Crystal record: RbBiOTe (R3m)

RbBiOTe was built from KBiSTe (R3m) by replacing K by Na, then replacing Na by Rb, then replacing S by O.

Structure relaxed by r2SCAN in our DFT code. Also run on that structure: the hybrid HSE06 (VASP). Relaxed separately: PBEsol (our DFT code) and the machine-learned potential MACE-MPA-0.

Computing times, on virtual CPUs of a shared Intel Xeon server
Method | k-points | One run
r2SCAN (our DFT code) | 8×8×8 | 2 min on 1 CPU
PBEsol (our DFT code) | 8×8×8 | 1.8 min on 1 CPU
r2SCAN+rVV10 (our DFT code) | 8×8×8 | 96 s on 1 CPU
DD-RSH-CAM (our DFT code) | 5×5×5 | 3 min on 1 CPU
HSE06 (VASP) | 5×5×5 | not given
MACE-MPA-0 | n/a | under 1 s on 1 CPU
One run is the wall time to compute the 4-atom cell from scratch, at fixed geometry with those k-points, plus any analysis of its bands, orbitals and charges, which differs between methods. One run of DD-RSH-CAM (our DFT code) leaves out the run for its permittivity.

A machine-learned potential finds that this structure, once disturbed, distorts and gains at least 120 meV per atom. Spin-orbit coupling is left out of the properties listed below, though the crystal holds Bi and Te.

Property | r2SCAN | HSE06 | PBEsol | MACE-MPA-0
Band gap (eV) | 1.45 | 1.73 | 1.04 | n/a
Formation energy (eV/atom) | −0.882 | n/a | −0.828 | −0.867
Volume per atom (Å³) | 27.20 | n/a | 26.39 | 27.62
Harmonic-mean electron mass (m_e) | 0.288 | n/a | 0.252 | n/a
Mean electronic permittivity | 8.75 | n/a | n/a | n/a
Highest TO phonon at Γ (cm⁻¹) | 262 | n/a | 261 | 249

In r2SCAN the gap is indirect; the valence edge is mainly Te p.

At 0 K, r2SCAN finds it unstable, with imaginary vibration at the zone centre (down to 55i cm⁻¹), though PBEsol finds no imaginary vibration at the zone centre.

data_RbBiOTe
_symmetry_space_group_name_H-M 'R3m'
_symmetry_Int_Tables_number 160
_cell_length_a 4.04
_cell_length_b 4.04
_cell_length_c 23.097
_cell_angle_alpha 90
_cell_angle_beta 90
_cell_angle_gamma 120
loop_
_atom_site_label
_atom_site_fract_x
_atom_site_fract_y
_atom_site_fract_z
O1 0 0 0.7554
Rb1 0 0 0.0108
Te1 0 0 0.2201
Bi1 0 0 0.4689

Rb has 3 O at 2.95 Å; Bi has 3 O at 2.57 and 3 Te at 3.04 Å.